Relaxed structures: Te

One point defect at a time was put into pure Te: Te vacancy; Cu interstitial. The perfect cell has 27 atoms. Its lattice was held, and the atoms relaxed.

A neutral Te vacancy in Te (P3221), 27-atom cell, relaxed in PBE+D3(BJ) (VASP):
{"group": "C2", "cell": {"a": 14.091, "b": 12.933, "c": 9.563, "beta": 96.67}, "sites": [["Te", "2a", 0, 0.3156, 0], ["Te", "2a", 0, 0.6641, 0], ["Te", "4c", 0.0615, 0.1682, 0.8019], ["Te", "4c", 0.0631, 0.5106, 0.7971], ["Te", "4c", 0.0642, 0.8552, 0.811], ["Te", "4c", 0.1007, 0.0017, 0.5437], ["Te", "4c", 0.1012, 0.3368, 0.5434], ["Te", "4c", 0.1018, 0.6733, 0.5401], ["Te", "4c", 0.1634, 0.4857, 0.3407], ["Te", "4c", 0.1662, 0.8164, 0.3325], ["Te", "4c", 0.169, 0.1481, 0.3329], ["Te", "4c", 0.2326, 0.0076, 0.127], ["Te", "4c", 0.2336, 0.6729, 0.1291], ["Te", "4c", 0.2343, 0.3416, 0.1319]]}
